Relaxed structures from a DFT study of Er on Y's site in Y3Al5O12 (Ia-3d)

They can include metastable forms and reference structures, such as a clean host or a free molecule. Learned potentials proposed many of the starting structures, and made any amorphous part.

A periodic cell (Al20ErO48Y11, charge +1, net moment 1 μB), relaxed in DD-RSH-CAM:
80
Lattice="6.0052 6.0052 -6.0052 6.0052 6.0052 6.0052 6.0052 -6.0052 -6.0052" pbc="T T T"
O 11.63 0.587 -10.242
Al 9.011 -2.995 -9.001
Al 10.51 0.01 -9.005
Al 9.011 2.992 -9.002
O 13.235 2.357 -8.594
O 9.368 1.213 -8.415
Al 12.006 2.994 -7.5
O 8.427 3.362 -7.212
O 7.786 -0.369 -6.596
O 6.602 -4.225 -6.37
O 11.422 1.777 -6.358
O 12.597 4.202 -6.362
Al 8.975 -1.519 -6.008
Al 11.885 -0.023 -5.981
Y 8.973 1.504 -5.997
Al 9.022 4.499 -6.01
Y 15.007 4.53 -6.013
O 6.574 1.79 -5.655
O 10.177 -0.379 -5.412
O 7.803 5.635 -5.43
O 13.803 6.361 -5.413
O 8.396 -2.657 -4.793
O 14.448 2.669 -4.792
O 9.599 3.369 -4.79
Y 6.03 -3.02 -4.495
Al 6.003 3.003 -4.514
Y 12.004 3.019 -4.495
O 6.351 -0.581 -4.221
O 12.373 0.569 -4.235
O 11.639 5.416 -4.212
O 8.642 1.204 -3.6
O 15.383 4.8 -3.58
O 9.376 7.209 -3.603
O 4.797 2.408 -3.376
O 7.22 3.586 -3.381
O 13.229 8.431 -3.381
Er 7.508 5.951 -3.129
Y 4.503 -0.014 -2.98
Al 7.501 -0.006 -3.012
Y 10.504 -0.003 -2.99
Al 9.013 2.989 -3.003
Al 10.507 6.002 -2.992
Y 13.511 6.001 -3.005
O 4.805 -2.427 -2.646
O 10.803 2.416 -2.639
O 13.219 3.589 -2.639
O 8.639 -1.219 -2.427
O 2.642 1.204 -2.429
O 9.358 4.799 -2.375
O 6.372 0.58 -1.794
O 5.665 5.445 -1.789
O 11.648 6.584 -1.789
Y 6.013 2.995 -1.521
Al 12.019 2.987 -1.499
Y 12.027 9.024 -1.519
O 8.419 2.624 -1.211
O 3.594 3.366 -1.207
O 9.64 8.672 -1.219
O 4.218 -0.361 -0.595
O 10.215 0.356 -0.612
O 7.778 6.548 -0.632
O 11.42 4.192 -0.354
Al 6.009 0.002 0
Al 12.005 -0.003 -0.026
Y 3.014 1.499 -0.018
Al 9.005 1.478 -0.012
Y 9.085 4.409 0.022
Al 12.02 5.994 -0.012
Al 9.129 7.603 0.042
O 5.438 1.817 0.35
O 6.635 4.259 0.333
O 11.427 10.22 0.355
O 10.169 6.334 0.561
O 9.607 2.619 1.192
Al 6.027 3.027 1.483
O 8.655 4.781 2.398
O 4.803 3.599 2.615
Al 3.019 2.997 2.993
Al 7.512 5.997 2.986
O 6.373 5.409 4.196

A periodic cell (Al20ErO48Y11, charge +1, net moment 1 μB), relaxed in DD-RSH-CAM:
80
Lattice="6.0052 6.0052 -6.0052 6.0052 6.0052 6.0052 6.0052 -6.0052 -6.0052" pbc="T T T"
O 11.672 0.565 -10.219
Al 10.512 -0.01 -9.011
Al 9.013 2.993 -9.014
O 13.226 2.415 -8.63
O 9.377 1.202 -8.43
Al 12.01 3.003 -7.496
O 8.441 3.338 -7.219
O 7.799 -0.356 -6.596
O 11.428 1.789 -6.363
O 12.579 4.219 -6.357
O 6.631 -4.26 -6.341
Al 9.006 -1.479 -5.996
Al 6.009 -0.001 -6.005
Al 12.004 0.001 -5.982
Y 9.002 1.476 -5.999
Al 9.125 4.41 -6.045
Y 14.974 4.5 -6.016
Al 12.019 6.018 -5.99
O 6.591 1.802 -5.644
O 10.214 -0.356 -5.393
O 7.771 5.459 -5.373
O 13.79 6.375 -5.413
O 8.42 -2.627 -4.797
O 14.429 2.641 -4.798
O 9.641 3.339 -4.788
Y 6.013 -2.996 -4.487
Al 6.007 3.016 -4.51
Y 12.027 2.985 -4.487
O 6.374 -0.585 -4.212
O 12.378 0.591 -4.199
O 11.646 5.425 -4.215
O 8.635 1.222 -3.577
O 15.375 4.793 -3.597
O 9.355 7.209 -3.632
O 4.811 2.43 -3.36
O 7.233 3.651 -3.409
O 13.22 8.422 -3.364
Al 9.013 -2.992 -3.003
Y 4.507 0.015 -3.027
Al 7.501 0.004 -2.993
Y 10.502 0.005 -3.013
Al 9.024 3.012 -2.993
Al 15.02 3.012 -3.012
Al 10.507 6.011 -3.011
Y 13.512 6.008 -2.998
Er 7.506 6.061 -2.874
O 4.8 -2.407 -2.629
O 10.809 2.407 -2.615
O 13.232 3.579 -2.626
O 8.641 -1.208 -2.408
O 2.652 1.223 -2.401
O 9.373 4.807 -2.401
O 6.353 0.583 -1.783
O 5.628 5.416 -1.771
O 11.642 6.594 -1.794
Y 6.031 3.02 -1.506
Al 12.033 2.981 -1.485
Y 12.005 8.997 -1.507
O 8.397 2.656 -1.211
O 3.605 3.384 -1.195
O 9.598 8.639 -1.214
O 4.164 -0.329 -0.561
O 10.178 0.377 -0.593
O 7.802 6.374 -0.58
O 11.443 4.19 -0.348
Al 11.885 0.023 -0.023
Al 8.977 1.516 0.003
Y 3.075 1.595 -0.025
Y 9.018 4.505 0.017
Al 9.02 7.509 0.006
O 5.412 1.814 0.354
O 6.6 4.221 0.368
O 11.429 10.236 0.355
O 10.222 6.365 0.594
O 9.598 2.641 1.207
Al 6.011 3.015 1.505
O 8.647 4.802 2.429
O 4.794 3.594 2.64
Al 7.51 6.014 3.02
O 6.364 5.439 4.235
